Relaxed structures: HfTi3O8

In HfTi3O8, every Ti atom was replaced by Zr or Sn. Each began in the structure of HfTi3O8, and the atoms and the lattice relaxed within its symmetry.

HfZr3O8 (C2/m), relaxed in PBE (GPAW):
{"group": "C2/m", "cell": {"a": 9.774, "b": 6.504, "c": 4.889, "beta": 90.07}, "sites": [["Hf", "2c", 0, 0, 0.5], ["O", "4i", 0.1526, 0.5, 0.8066], ["O", "4i", 0.1528, 0, 0.8052], ["O", "8j", 0.0973, 0.2494, 0.306], ["Zr", "2d", 0, 0.5, 0.5], ["Zr", "4e", 0.25, 0.25, 0]]}

HfSn3O8 (C2/m), relaxed in PBE (GPAW):
{"group": "C2/m", "cell": {"a": 9.665, "b": 6.477, "c": 4.834, "beta": 90.17}, "sites": [["Hf", "2c", 0, 0, 0.5], ["O", "4i", 0.1527, 0, 0.1896], ["O", "4i", 0.1534, 0.5, 0.198], ["O", "8j", 0.0974, 0.2506, 0.6948], ["Sn", "2d", 0, 0.5, 0.5], ["Sn", "4e", 0.25, 0.25, 0]]}

HfSn3O8 (C2/m), held on the lattice of HfTi3O8, relaxed in PBE (GPAW):
{"group": "C2/m", "cell": {"a": 9.386, "b": 6.092, "c": 4.712, "beta": 90.41}, "sites": [["Hf", "2c", 0, 0, 0.5], ["O", "4i", 0.1345, 0, 0.1586], ["O", "4i", 0.1347, 0.5, 0.1662], ["O", "8j", 0.1168, 0.2521, 0.6641], ["Sn", "2d", 0, 0.5, 0.5], ["Sn", "4e", 0.25, 0.25, 0]]}
